Relaxed structures: Hf5C2N3

A uniaxial stress strained Hf5C2N3 along [001]. Positive strain is tensile. The atoms and the rest of the lattice relaxed, so that the only stress is the imposed one.

Hf5C2N3 (I4/mmm), relaxed in PBEsol (VASP):
{"group": "I4/mmm", "cell": {"a": 3.208, "c": 22.721}, "sites": [["C", "4e", 0, 0, 0.3014], ["Hf", "2a", 0, 0, 0], ["Hf", "4e", 0, 0, 0.2003], ["Hf", "4e", 0, 0, 0.3994], ["N", "2b", 0, 0, 0.5], ["N", "4e", 0, 0, 0.0984]]}

Hf5C2N3 (I4/mmm), -2.4% uniaxial strain along [001], relaxed in PBEsol (VASP):
{"group": "I4/mmm", "cell": {"a": 3.219, "c": 22.176}, "sites": [["C", "4e", 0, 0, 0.3012], ["Hf", "2a", 0, 0, 0], ["Hf", "4e", 0, 0, 0.2], ["Hf", "4e", 0, 0, 0.3996], ["N", "2b", 0, 0, 0.5], ["N", "4e", 0, 0, 0.0986]]}

Hf5C2N3 (I4/mmm), -1.2% uniaxial strain along [001], relaxed in PBEsol (VASP):
{"group": "I4/mmm", "cell": {"a": 3.213, "c": 22.449}, "sites": [["C", "4e", 0, 0, 0.3013], ["Hf", "2a", 0, 0, 0], ["Hf", "4e", 0, 0, 0.2001], ["Hf", "4e", 0, 0, 0.3995], ["N", "2b", 0, 0, 0.5], ["N", "4e", 0, 0, 0.0985]]}

Hf5C2N3 (I4/mmm), +1.2% uniaxial strain along [001], relaxed in PBEsol (VASP):
{"group": "I4/mmm", "cell": {"a": 3.202, "c": 22.994}, "sites": [["C", "4e", 0, 0, 0.3015], ["Hf", "2a", 0, 0, 0], ["Hf", "4e", 0, 0, 0.2004], ["Hf", "4e", 0, 0, 0.3992], ["N", "2b", 0, 0, 0.5], ["N", "4e", 0, 0, 0.0983]]}

Hf5C2N3 (I4/mmm), +2.4% uniaxial strain along [001], relaxed in PBEsol (VASP):
{"group": "I4/mmm", "cell": {"a": 3.197, "c": 23.267}, "sites": [["C", "4e", 0, 0, 0.3016], ["Hf", "2a", 0, 0, 0], ["Hf", "4e", 0, 0, 0.2006], ["Hf", "4e", 0, 0, 0.399], ["N", "2b", 0, 0, 0.5], ["N", "4e", 0, 0, 0.0982]]}

Hf5C2N3 (I4/mmm), +2.4% uniaxial strain along [001], other dimensions held, relaxed in PBEsol (VASP):
{"group": "I4/mmm", "cell": {"a": 3.208, "c": 23.267}, "sites": [["C", "4e", 0, 0, 0.3016], ["Hf", "2a", 0, 0, 0], ["Hf", "4e", 0, 0, 0.2006], ["Hf", "4e", 0, 0, 0.399], ["N", "2b", 0, 0, 0.5], ["N", "4e", 0, 0, 0.0982]]}
